Relaxed structures: Y2GaSi2

In Y2GaSi2, every Y atom was replaced by Sc or La. Each began in the structure of Y2GaSi2, and the atoms and the lattice relaxed within its symmetry.

Y2GaSi2 (P4/mbm), relaxed in LDA (VASP):
{"group": "P4/mbm", "cell": {"a": 6.789, "c": 4.195}, "sites": [["Ga", "2b", 0, 0, 0.5], ["Si", "4h", 0.1219, 0.3781, 0.5], ["Y", "4g", 0.1788, 0.6788, 0]]}

Y2GaSi2 (P4/mbm), relaxed in optPBE-vdW (VASP):
{"group": "P4/mbm", "cell": {"a": 7.063, "c": 4.213}, "sites": [["Ga", "2b", 0, 0, 0.5], ["Si", "4h", 0.1186, 0.3814, 0.5], ["Y", "4g", 0.1806, 0.6806, 0]]}

Y2GaSi2 (P4/mbm), relaxed in r2SCAN+SOC (our DFT code):
{"group": "P4/mbm", "cell": {"a": 6.962, "c": 4.241}, "sites": [["Ga", "2b", 0, 0, 0.5], ["Si", "4h", 0.1191, 0.3809, 0.5], ["Y", "4g", 0.1799, 0.6799, 0]]}

Y2GaSi2 (P4/mbm), relaxed in HSE06 (our DFT code):
{"group": "P4/mbm", "cell": {"a": 6.944, "c": 4.238}, "sites": [["Ga", "2b", 0, 0, 0.5], ["Si", "4h", 0.1196, 0.3804, 0.5], ["Y", "4g", 0.1795, 0.6795, 0]]}

Y2GaSi2 (P4/mbm), relaxed in HISS (our DFT code):
{"group": "P4/mbm", "cell": {"a": 6.917, "c": 4.24}, "sites": [["Ga", "2b", 0, 0, 0.5], ["Si", "4h", 0.1195, 0.3805, 0.5], ["Y", "4g", 0.1794, 0.6794, 0]]}

Sc2GaSi2 (P4/mbm), relaxed in PBEsol (our DFT code):
{"group": "P4/mbm", "cell": {"a": 6.54, "c": 3.954}, "sites": [["Ga", "2b", 0, 0, 0.5], ["Sc", "4g", 0.1762, 0.6762, 0], ["Si", "4h", 0.1256, 0.3744, 0.5]]}

Sc2GaSi2 (P4/mbm), relaxed in LDA (VASP):
{"group": "P4/mbm", "cell": {"a": 6.482, "c": 3.923}, "sites": [["Ga", "2b", 0, 0, 0.5], ["Sc", "4g", 0.176, 0.676, 0], ["Si", "4h", 0.126, 0.374, 0.5]]}

Sc2GaSi2 (P4/mbm), relaxed in optPBE-vdW (VASP):
{"group": "P4/mbm", "cell": {"a": 6.67, "c": 3.99}, "sites": [["Ga", "2b", 0, 0, 0.5], ["Sc", "4g", 0.1777, 0.6777, 0], ["Si", "4h", 0.124, 0.376, 0.5]]}

Sc2GaSi2 (P4/mbm), relaxed in r2SCAN+SOC (our DFT code):
{"group": "P4/mbm", "cell": {"a": 6.584, "c": 3.993}, "sites": [["Ga", "2b", 0, 0, 0.5], ["Sc", "4g", 0.1768, 0.6768, 0], ["Si", "4h", 0.1247, 0.3753, 0.5]]}

Sc2GaSi2 (P4/mbm), relaxed in HSE06 (our DFT code):
{"group": "P4/mbm", "cell": {"a": 6.585, "c": 3.986}, "sites": [["Ga", "2b", 0, 0, 0.5], ["Sc", "4g", 0.1767, 0.6767, 0], ["Si", "4h", 0.1248, 0.3752, 0.5]]}

Sc2GaSi2 (P4/mbm), relaxed in HISS (our DFT code):
{"group": "P4/mbm", "cell": {"a": 6.554, "c": 3.981}, "sites": [["Ga", "2b", 0, 0, 0.5], ["Sc", "4g", 0.1766, 0.6766, 0], ["Si", "4h", 0.1248, 0.3752, 0.5]]}

La2GaSi2 (P4/mbm), relaxed in PBEsol (our DFT code):
{"group": "P4/mbm", "cell": {"a": 7.159, "c": 4.502}, "sites": [["Ga", "2b", 0, 0, 0.5], ["La", "4g", 0.1805, 0.6805, 0], ["Si", "4h", 0.117, 0.383, 0.5]]}

La2GaSi2 (P4/mbm), relaxed in optPBE-vdW (VASP):
{"group": "P4/mbm", "cell": {"a": 7.488, "c": 4.443}, "sites": [["Ga", "2b", 0, 0, 0.5], ["La", "4g", 0.1827, 0.6827, 0], ["Si", "4h", 0.1126, 0.3874, 0.5]]}

La2GaSi2 (P4/mbm), relaxed in r2SCAN+SOC (our DFT code):
{"group": "P4/mbm", "cell": {"a": 7.393, "c": 4.478}, "sites": [["Ga", "2b", 0, 0, 0.5], ["La", "4g", 0.1826, 0.6826, 0], ["Si", "4h", 0.1128, 0.3872, 0.5]]}

La2GaSi2 (P4/mbm), relaxed in HSE06 (our DFT code):
{"group": "P4/mbm", "cell": {"a": 7.349, "c": 4.475}, "sites": [["Ga", "2b", 0, 0, 0.5], ["La", "4g", 0.1819, 0.6819, 0], ["Si", "4h", 0.1137, 0.3863, 0.5]]}

La2GaSi2 (P4/mbm), relaxed in HISS (our DFT code):
{"group": "P4/mbm", "cell": {"a": 7.332, "c": 4.487}, "sites": [["Ga", "2b", 0, 0, 0.5], ["La", "4g", 0.1818, 0.6818, 0], ["Si", "4h", 0.1133, 0.3867, 0.5]]}

La2GaSi2 (P4/mbm), held on the lattice of Y2GaSi2, relaxed in r2SCAN (our DFT code):
{"group": "P4/mbm", "cell": {"a": 6.963, "c": 4.242}, "sites": [["Ga", "2b", 0, 0, 0.5], ["La", "4g", 0.1807, 0.6807, 0], ["Si", "4h", 0.1179, 0.3821, 0.5]]}

La2GaSi2 (P4/mbm), held on the lattice of Y2GaSi2, relaxed in PBEsol (our DFT code):
{"group": "P4/mbm", "cell": {"a": 6.861, "c": 4.215}, "sites": [["Ga", "2b", 0, 0, 0.5], ["La", "4g", 0.1794, 0.6794, 0], ["Si", "4h", 0.1203, 0.3797, 0.5]]}

La2GaSi2 (P4/mbm), held on the lattice of Y2GaSi2, relaxed in optPBE-vdW (VASP):
{"group": "P4/mbm", "cell": {"a": 7.062, "c": 4.214}, "sites": [["Ga", "2b", 0, 0, 0.5], ["La", "4g", 0.1815, 0.6815, 0], ["Si", "4h", 0.117, 0.383, 0.5]]}

La2GaSi2 (P4/mbm), held on the lattice of Y2GaSi2, relaxed in r2SCAN+SOC (our DFT code):
{"group": "P4/mbm", "cell": {"a": 6.962, "c": 4.241}, "sites": [["Ga", "2b", 0, 0, 0.5], ["La", "4g", 0.1808, 0.6808, 0], ["Si", "4h", 0.1179, 0.3821, 0.5]]}

La2GaSi2 (P4/mbm), held on the lattice of Y2GaSi2, relaxed in HSE06 (our DFT code):
{"group": "P4/mbm", "cell": {"a": 6.944, "c": 4.238}, "sites": [["Ga", "2b", 0, 0, 0.5], ["La", "4g", 0.18, 0.68, 0], ["Si", "4h", 0.1188, 0.3812, 0.5]]}

La2GaSi2 (P4/mbm), held on the lattice of Y2GaSi2, relaxed in HISS (our DFT code):
{"group": "P4/mbm", "cell": {"a": 6.917, "c": 4.24}, "sites": [["Ga", "2b", 0, 0, 0.5], ["La", "4g", 0.1799, 0.6799, 0], ["Si", "4h", 0.1187, 0.3813, 0.5]]}
